Relaxed structures: Ge2STe

Films of Ge2STe with (100) faces were cut to different thicknesses. Each has the bulk's composition, and bare surfaces. Indices refer to the conventional cell of the ordered crystal (P21/m). The in-plane lattice was held at the bulk's, and all atoms relaxed.

Ge2STe (P21/m), relaxed in HSE06:
{"group": "P2_1/m", "cell": {"a": 5.979, "b": 4.017, "c": 8.353, "beta": 98.59}, "sites": [["Ge", "2e", 0.2212, 0.75, 0.9125], ["Ge", "2e", 0.2249, 0.75, 0.4558], ["S", "2e", 0.1701, 0.25, 0.6356], ["Te", "2e", 0.279, 0.25, 0.1464]]}

Ge2STe (P21/m), relaxed in PBEsol:
{"group": "P2_1/m", "cell": {"a": 5.823, "b": 4.007, "c": 7.877, "beta": 99.63}, "sites": [["Ge", "2e", 0.2163, 0.75, 0.886], ["Ge", "2e", 0.2379, 0.75, 0.436], ["S", "2e", 0.1769, 0.25, 0.6479], ["Te", "2e", 0.2864, 0.25, 0.1565]]}

Ge2STe (P21/m), relaxed in r2SCAN:
{"group": "P2_1/m", "cell": {"a": 5.986, "b": 4.018, "c": 8.46, "beta": 98.72}, "sites": [["Ge", "2e", 0.2246, 0.75, 0.9163], ["Ge", "2e", 0.2254, 0.75, 0.4589], ["S", "2e", 0.17, 0.25, 0.6339], ["Te", "2e", 0.2802, 0.25, 0.1454]]}

The (100) surface of Ge2STe (P21/m), 5.8 Å film, relaxed in HSE06:
8
Lattice="4.0168 0 0 0 8.3511 0 0 0 16.2705" pbc="T T F"
Te 3.013 6.344 6.575
Ge 1.004 3.849 6.907
S 3.013 2.203 7.037
Ge 1.004 8.313 6.969
S 1.004 4.149 9.234
Ge 3.013 6.39 9.301
Ge 3.013 2.502 9.364
Te 1.004 0.007 9.696

The (100) surface of Ge2STe (P21/m), 5.8 Å film, relaxed in PBEsol:
8
Lattice="4.0078 0 0 0 7.8767 0 0 0 16.2705" pbc="T T F"
Te 3.006 5.981 6.522
Ge 1.002 3.821 6.941
S 3.006 2.004 6.981
Ge 1.002 0.185 7.051
Ge 3.006 5.805 9.22
Ge 3.006 2.169 9.33
S 1.002 3.987 9.29
Te 1.002 0.01 9.749

The (100) surface of Ge2STe (P21/m), 5.8 Å film, relaxed in r2SCAN:
8
Lattice="4.0174 0 0 0 8.4666 0 0 0 16.2705" pbc="T T F"
Te 3.013 6.427 6.588
Ge 1.004 3.873 6.901
Ge 1.004 8.381 6.945
S 3.013 2.255 7.039
S 1.004 4.185 9.232
Ge 3.013 6.525 9.325
Ge 3.013 2.566 9.369
Te 1.004 0.012 9.683

The (100) surface of Ge2STe (P21/m), 11.5 Å film, relaxed in HSE06:
16
Lattice="4.0168 0 0 0 8.3511 0 0 0 22.0249" pbc="T T F"
Te 3.013 6.541 6.433
Ge 1.004 0.073 6.784
Ge 1.004 3.953 6.899
S 3.013 2.445 7.182
Ge 3.013 6.091 9.148
S 1.004 4.565 9.166
Te 1.004 0.238 9.532
Ge 3.013 2.173 9.541
Ge 1.004 3.178 12.484
Te 3.013 5.113 12.493
S 3.013 0.786 12.859
Ge 1.004 7.612 12.877
S 1.004 2.907 14.843
Ge 3.013 1.398 15.126
Ge 3.013 5.279 15.241
Te 1.004 7.161 15.592

The (100) surface of Ge2STe (P21/m), 11.5 Å film, relaxed in PBEsol:
16
Lattice="4.0078 0 0 0 7.8767 0 0 0 22.0249" pbc="T T F"
Te 3.006 5.851 6.452
Ge 1.002 7.749 6.916
Ge 1.002 3.522 6.972
S 3.006 1.932 7.133
Ge 3.006 5.529 9.223
S 1.002 3.939 9.303
Ge 3.006 1.896 9.517
Te 1.002 7.765 9.673
Te 3.006 5.16 12.352
Ge 1.002 3.152 12.508
S 3.006 1.109 12.722
Ge 1.002 7.396 12.802
S 1.002 3.115 14.892
Ge 3.006 1.526 15.052
Ge 3.006 5.175 15.109
Te 1.002 7.073 15.573

The (100) surface of Ge2STe (P21/m), 11.5 Å film, relaxed in r2SCAN:
16
Lattice="4.0174 0 0 0 8.4666 0 0 0 22.0249" pbc="T T F"
Te 3.013 6.653 6.421
Ge 1.004 0.064 6.757
Ge 1.004 4.009 6.897
S 3.013 2.512 7.186
Ge 3.013 6.182 9.135
S 1.004 4.665 9.156
Te 1.004 0.255 9.511
Ge 3.013 2.183 9.541
Ge 1.004 3.243 12.484
Te 3.013 5.171 12.514
S 3.013 0.76 12.869
Ge 1.004 7.71 12.89
S 1.004 2.914 14.839
Ge 3.013 1.417 15.128
Ge 3.013 5.362 15.268
Te 1.004 7.239 15.603

The (100) surface of Ge2STe (P21/m), 17.3 Å film, relaxed in HSE06:
24
Lattice="4.0168 0 0 0 8.3511 0 0 0 27.7793" pbc="T T F"
Te 3.013 6.061 6.273
Ge 1.004 7.924 6.634
Ge 1.004 3.481 6.771
S 3.013 1.958 7.042
S 1.004 4.083 9.041
Ge 3.013 5.612 9.023
Ge 3.013 1.695 9.391
Te 1.004 8.088 9.408
Te 3.013 5.359 12.291
Ge 1.004 2.808 12.606
Ge 1.004 7.281 12.624
S 3.013 1.206 12.828
S 1.004 3.146 14.951
Ge 3.013 1.544 15.173
Ge 3.013 5.422 15.156
Te 1.004 7.344 15.488
Ge 1.004 2.656 18.388
Te 3.013 4.615 18.371
S 3.013 0.269 18.739
Ge 1.004 7.091 18.756
S 1.004 2.393 20.737
Ge 3.013 0.87 21.009
Ge 3.013 4.779 21.145
Te 1.004 6.642 21.506

The (100) surface of Ge2STe (P21/m), 17.3 Å film, relaxed in PBEsol:
24
Lattice="4.0078 0 0 0 7.8767 0 0 0 27.7793" pbc="T T F"
Te 3.006 5.663 6.441
Ge 1.002 7.542 6.87
Ge 1.002 3.327 6.955
S 3.006 1.752 7.145
Ge 3.006 5.32 9.239
S 1.002 3.746 9.287
Ge 3.006 1.711 9.525
Te 1.002 7.581 9.638
Te 3.006 5.039 12.276
Ge 1.002 2.875 12.606
Ge 1.002 7.116 12.667
S 3.006 1.053 12.787
S 1.002 3.051 14.992
Ge 3.006 4.866 15.113
Ge 3.006 1.23 15.174
Te 1.002 6.942 15.504
Te 3.006 4.401 18.141
Ge 1.002 2.394 18.255
S 3.006 0.359 18.492
Ge 1.002 6.661 18.541
S 1.002 2.353 20.634
Ge 3.006 0.778 20.824
Ge 3.006 4.44 20.91
Te 1.002 6.318 21.338

The (100) surface of Ge2STe (P21/m), 17.3 Å film, relaxed in r2SCAN:
24
Lattice="4.0174 0 0 0 8.4666 0 0 0 27.7793" pbc="T T F"
Te 3.013 6.164 6.279
Ge 1.004 8.017 6.626
Ge 1.004 3.523 6.797
S 3.013 2.015 7.092
Ge 3.013 5.692 9.043
S 1.004 4.177 9.057
Ge 3.013 1.695 9.439
Te 1.004 8.209 9.417
Te 3.013 5.437 12.283
Ge 1.004 2.811 12.591
Ge 1.004 7.342 12.596
S 3.013 1.238 12.838
S 1.004 3.174 14.941
Ge 3.013 1.601 15.189
Ge 3.013 5.536 15.183
Te 1.004 7.441 15.497
Ge 1.004 2.717 18.341
Te 3.013 4.67 18.363
S 3.013 0.235 18.723
Ge 1.004 7.187 18.736
S 1.004 2.397 20.687
Ge 3.013 0.888 20.982
Ge 3.013 4.861 21.153
Te 1.004 6.715 21.5
